Magnetic moments of Mo3NiB3 (Cmcm)

The starting structure is Materials Project mp-1105036.

Method
VASP relaxed the atoms and the lattice in PBE, with PBE PAW potentials (B, Ni_pv, Mo_pv), a 520 eV cutoff, Gaussian smearing of 0.1 eV and 9×9×3 k-points along the computed cell's own vectors. The spins are collinear and spin–orbit coupling is left out, so no moment has an orbital part. An atom's moment is the part within a sphere round it, so the atoms' moments needn't add up to the cell's.

Computing times, on virtual CPUs of a shared server
Method | k-points | Work | Runs | Total CPU time
PBE (VASP) | 9×9×3 | 1 cell of 14 atoms, relaxed | 7 | 6.7 h
A total includes any relaxation, mostly from another method's geometry, and further runs for band edges, spin states, other properties or references, whose cells and meshes can differ.

The PBE formation energy is against the pure elements, each relaxed by the same method, and has no fitted corrections. In a test on known compounds, such values lay typically 0.05 eV per atom from measured enthalpies, and over 0.18 in one case of ten. It doesn't show whether the crystal is stable against other compounds.

Structure
The crystal is orthorhombic, Cmcm (No. 63), with a = 3.189 Å, b = 8.441 Å, c = 10.768 Å. These and the sites are of the conventional cell, and the computed one has 14 atoms.

Element | Site | Position | Spin moment in PBE (μB)
B | 8f | 0, 0.0886, 0.6045 | 0.00
B | 4c | 0, 0.2070, 3/4 | 0.00
Ni | 4b | 0, 1/2, 0 | 0.00
Mo | 8f | 0, 0.2131, 0.1087 | 0.00
Mo | 4c | 0, 0.4986, 1/4 | 0.00

Results
Property | Method and value
Net spin moment of the 14-atom cell | PBE gives 0.00 μB
Formation energy | PBE gives −0.501 eV/atom
Volume | PBE gives 10.35 Å³ per atom

In PBE the state given has no atom with a moment of 0.1 μB or more, and no gap or one of under 0.1 eV. Its spins started with sizes of 1.5 μB on Ni. The crystal was first relaxed from a start with parallel spins, and two other patterns of signs were then tried at that geometry. Both ended with much the same moments as the first. An order that wasn't tried may lie lower. The relaxation kept the symmetry of the atoms and their starting spins. Any distortions of under 0.02 Å were then averaged out.